Relaxed structures: AgGa2Al5

In AgGa2Al5, every Al atom was replaced by Si, Zn or Ge. Each began in the structure of AgGa2Al5, and the atoms and the lattice relaxed within its symmetry.

AgGa2Al5 (started in Fmmm), relaxed in r2SCAN (GPAW):
{"group": "C2/m", "cell": {"a": 8.028, "b": 8.043, "c": 5.716, "beta": 134.52}, "sites": [["Ag", "2a", 0, 0, 0], ["Al", "2b", 0, 0.5, 0], ["Al", "2c", 0, 0, 0.5], ["Al", "2d", 0, 0.5, 0.5], ["Al", "4f", 0.25, 0.25, 0.5], ["Ga", "4e", 0.25, 0.25, 0]]}

AgGa2Zn5 (started in I4/mmm), unstable to distortion according to a learned potential, relaxed in r2SCAN (GPAW):
{"group": "C2/m", "cell": {"a": 7.89, "b": 7.888, "c": 5.587, "beta": 134.88}, "sites": [["Ag", "2a", 0, 0, 0], ["Ga", "4e", 0.25, 0.25, 0], ["Zn", "2b", 0, 0.5, 0], ["Zn", "2c", 0, 0, 0.5], ["Zn", "2d", 0, 0.5, 0.5], ["Zn", "4f", 0.25, 0.25, 0.5]]}

AgGa2Zn5 (C2/m), held on the lattice of AgGa2Al5, relaxed in PBEsol (our DFT code):
{"group": "C2/m", "cell": {"a": 8.024, "b": 8.055, "c": 5.706, "beta": 134.45}, "sites": [["Ag", "2a", 0, 0, 0], ["Ga", "4e", 0.25, 0.25, 0], ["Zn", "2b", 0, 0.5, 0], ["Zn", "2c", 0, 0, 0.5], ["Zn", "2d", 0, 0.5, 0.5], ["Zn", "4f", 0.25, 0.25, 0.5]]}

AgGa2Zn5 (C2/m), held on the lattice of AgGa2Al5, relaxed in HSE03 (our DFT code) (doubtful: the k-mesh, or the interpolation on it, may be too coarse):
{"group": "C2/m", "cell": {"a": 8.081, "b": 8.201, "c": 5.705, "beta": 134.61}, "sites": [["Ag", "2a", 0, 0, 0], ["Ga", "4f", 0.25, 0.25, 0.5], ["Zn", "2b", 0, 0.5, 0], ["Zn", "2c", 0, 0, 0.5], ["Zn", "2d", 0, 0.5, 0.5], ["Zn", "4e", 0.25, 0.25, 0]]}

AgGa2Zn5 (C2/m), held on the lattice of AgGa2Al5, relaxed in HSE06 (our DFT code) (doubtful: the k-mesh, or the interpolation on it, may be too coarse):
{"group": "C2/m", "cell": {"a": 8.083, "b": 8.193, "c": 5.7, "beta": 134.72}, "sites": [["Ag", "2a", 0, 0, 0], ["Ga", "4f", 0.25, 0.25, 0.5], ["Zn", "2b", 0, 0.5, 0], ["Zn", "2c", 0, 0, 0.5], ["Zn", "2d", 0, 0.5, 0.5], ["Zn", "4e", 0.25, 0.25, 0]]}
